Relaxed structures: AlH3

In AlH3, a fraction x of the Al atoms was replaced by Ga. Every composition used one cell of 16 atoms with 4 of these sites, and the atoms and the lattice relaxed.

AlH3 (Fd-3m), relaxed in PBEsol (VASP):
{"group": "Fd-3m", "origin": 2, "cell": {"a": 9.013}, "sites": [["Al", "16c", 0, 0, 0], ["H", "48f", 0.0719, 0.375, 0.375]]}

AlH3 (Fd-3m), relaxed in r2SCAN (GPAW):
{"group": "Fd-3m", "origin": 2, "cell": {"a": 9.001}, "sites": [["Al", "16c", 0, 0, 0], ["H", "48f", 0.0696, 0.375, 0.375]]}

AlH3 (Fd-3m), relaxed in AM05 (SIESTA):
{"group": "Fd-3m", "origin": 2, "cell": {"a": 9.136}, "sites": [["Al", "16c", 0, 0, 0], ["H", "48f", 0.0724, 0.375, 0.375]]}

Al3GaH12 (R-3m), relaxed in PBEsol (VASP):
{"group": "R-3m", "cell": {"a": 6.4, "c": 15.756}, "sites": [["Al", "9e", 0, 0.5, 0], ["Ga", "3b", 0, 0, 0.5], ["H", "18h", 0.0716, 0.5358, 0.3567], ["H", "18h", 0.0722, 0.5361, 0.1069]]}

Al3GaH12 (R-3m), relaxed in r2SCAN (GPAW):
{"group": "R-3m", "cell": {"a": 6.397, "c": 15.809}, "sites": [["Al", "9e", 0, 0.5, 0], ["Ga", "3b", 0, 0, 0.5], ["H", "18h", 0.0713, 0.5356, 0.1059], ["H", "18h", 0.0748, 0.5374, 0.355]]}

Al3GaH12 (R-3m), relaxed in AM05 (SIESTA):
{"group": "R-3m", "cell": {"a": 6.491, "c": 15.926}, "sites": [["Al", "9e", 0, 0.5, 0], ["Ga", "3b", 0, 0, 0.5], ["H", "18h", 0.0711, 0.5356, 0.3569], ["H", "18h", 0.0724, 0.5362, 0.107]]}

AlGaH6 (Imma), relaxed in PBEsol (VASP):
{"group": "Imma", "cell": {"a": 6.43, "b": 6.456, "c": 9.13}, "sites": [["Al", "4c", 0.25, 0.25, 0.25], ["Ga", "4b", 0, 0, 0.5], ["H", "4e", 0, 0.25, 0.1803], ["H", "4e", 0, 0.25, 0.5677], ["H", "16j", 0.1951, 0.0553, 0.3752]]}

AlGaH6 (Imma), relaxed in r2SCAN (GPAW):
{"group": "Imma", "cell": {"a": 6.432, "b": 6.487, "c": 9.156}, "sites": [["Al", "4c", 0.25, 0.25, 0.25], ["Ga", "4b", 0, 0, 0.5], ["H", "4e", 0, 0.25, 0.1844], ["H", "4e", 0, 0.25, 0.5691], ["H", "16j", 0.1958, 0.0586, 0.3749]]}

AlGaH6 (Imma), relaxed in AM05 (SIESTA):
{"group": "Imma", "cell": {"a": 6.522, "b": 6.525, "c": 9.243}, "sites": [["Al", "4b", 0, 0, 0.5], ["Ga", "4d", 0.25, 0.25, 0.75], ["H", "4e", 0, 0.25, 0.4299], ["H", "4e", 0, 0.25, 0.8178], ["H", "16j", 0.1947, 0.055, 0.6254]]}

AlGa3H12 (R-3m), relaxed in PBEsol (VASP):
{"group": "R-3m", "cell": {"a": 6.481, "c": 15.866}, "sites": [["Al", "3a", 0, 0, 0], ["Ga", "9d", 0, 0.5, 0.5], ["H", "18h", 0.0745, 0.5372, 0.6063], ["H", "18h", 0.0774, 0.5387, 0.8557]]}

AlGa3H12 (R-3m), relaxed in r2SCAN (GPAW):
{"group": "R-3m", "cell": {"a": 6.518, "c": 15.907}, "sites": [["Al", "3a", 0, 0, 0], ["Ga", "9d", 0, 0.5, 0.5], ["H", "18h", 0.0776, 0.5388, 0.8564], ["H", "18h", 0.0789, 0.5395, 0.6063]]}

AlGa3H12 (R-3m), relaxed in AM05 (SIESTA):
{"group": "R-3m", "cell": {"a": 6.551, "c": 16.09}, "sites": [["Al", "3b", 0, 0, 0.5], ["Ga", "9e", 0, 0.5, 0], ["H", "18h", 0.0745, 0.5373, 0.1062], ["H", "18h", 0.0776, 0.5388, 0.3557]]}

GaH3 (Fd-3m), relaxed in PBEsol (VASP):
{"group": "Fd-3m", "origin": 2, "cell": {"a": 9.203}, "sites": [["Ga", "16c", 0, 0, 0], ["H", "48f", 0.0665, 0.375, 0.375]]}

GaH3 (Fd-3m), relaxed in r2SCAN (GPAW):
{"group": "Fd-3m", "origin": 2, "cell": {"a": 9.265}, "sites": [["Ga", "16c", 0, 0, 0], ["H", "48f", 0.0662, 0.375, 0.375]]}

GaH3 (Fd-3m), relaxed in AM05 (SIESTA):
{"group": "Fd-3m", "origin": 2, "cell": {"a": 9.307}, "sites": [["Ga", "16c", 0, 0, 0], ["H", "48f", 0.0663, 0.375, 0.375]]}
